Computed properties of Al4HfTiO10 (Amm2)

The starting structure is that of Al2TiO5 (Cmcm), with half of the Ti replaced by Hf in one ordered arrangement.

Structure relaxed by r2SCAN in the program VASP. Also run on that structure: the hybrid HSE03 (VASP). Relaxed separately: PBEsol (VASP) and the machine-learned potential MACE-MPA-0+D3(BJ).

Computing times, on virtual CPUs of a shared Intel Xeon server
Method | k-points | One run
r2SCAN (VASP) | 3×8×8 | 4.7 min on 2 CPUs
PBEsol (VASP) | 3×8×8 | 4.7 min on 1 CPU
LAK (VASP) | 3×8×8 | 6.6 min on 2 CPUs
HSE03 (VASP) | 2×4×4 | 5.1 min on 16 CPUs
MACE-MPA-0+D3(BJ) | n/a | under 1 s on 1 CPU
One run is the wall time to compute the 16-atom cell from scratch, at fixed geometry with those k-points, plus any analysis of its bands, orbitals and charges, which differs between methods.

Orthorhombic, Amm2 (No. 38), with a = 9.919 Å, b = 3.611 Å, c = 9.432 Å
O 4c (0.320, 0, 0.188), 4c (0.192, 0, 0.810), 4c (0.372, 0, 0.455), 4c (0.142, 0, 0.541), 2b (1/2, 0, 0.735), 2a (0, 0, 0.278)
Al 4c (0.205, 0, 0.361), 4c (0.309, 0, 0.639)
Ti 2b (1/2, 0, 0.314)
Hf 2a (0, 0, 0.687)

Hf has 6 O at 1.97 to 2.23 Å; Ti has 6 O at 1.84 to 2.14 Å; Al has 6 O at 1.80 to 2.18 Å.

Property | r2SCAN | HSE03 | PBEsol | MACE-MPA-0+D3(BJ)
Band gap (eV) | 3.60 | 4.51 | 3.14 | n/a
Formation energy (eV/atom) | −3.416 | n/a | −3.194 | −3.298
Volume per atom (Å³) | 10.56 | n/a | 10.59 | 10.67
Bulk modulus (GPa) | n/a | n/a | n/a | 181
Harmonic-mean hole mass (m_e) | 1.07 | n/a | 1.04 | n/a

In r2SCAN the gap is indirect; the valence edge is mainly O p; the conduction edge is mainly Ti d.

At 0 K, MACE-MPA-0+D3(BJ) finds no imaginary vibration in a supercell of 64 atoms.